Relaxed structures: Rh7Sn

In Rh7Sn, every Rh atom was replaced by Co or Ir. Each began in the structure of Rh7Sn, and the atoms and the lattice relaxed within its symmetry.

Rh7Sn (Fm-3m), relaxed in PBEsol (Quantum ESPRESSO):
{"group": "Fm-3m", "cell": {"a": 7.682}, "sites": [["Rh", "4a", 0, 0, 0], ["Rh", "24d", 0, 0.25, 0.25], ["Sn", "4b", 0, 0, 0.5]]}

Co7Sn (Fm-3m), spin-polarized, relaxed in PBEsol (Quantum ESPRESSO):
{"group": "Fm-3m", "cell": {"a": 7.163}, "sites": [["Co", "4a", 0, 0, 0], ["Co", "24d", 0, 0.25, 0.25], ["Sn", "4b", 0, 0, 0.5]]}

Co7Sn (Fm-3m), held on the lattice of Rh7Sn, spin-polarized, relaxed in PBEsol (Quantum ESPRESSO):
{"group": "Fm-3m", "cell": {"a": 7.682}, "sites": [["Co", "4a", 0, 0, 0], ["Co", "24d", 0, 0.25, 0.25], ["Sn", "4b", 0, 0, 0.5]]}
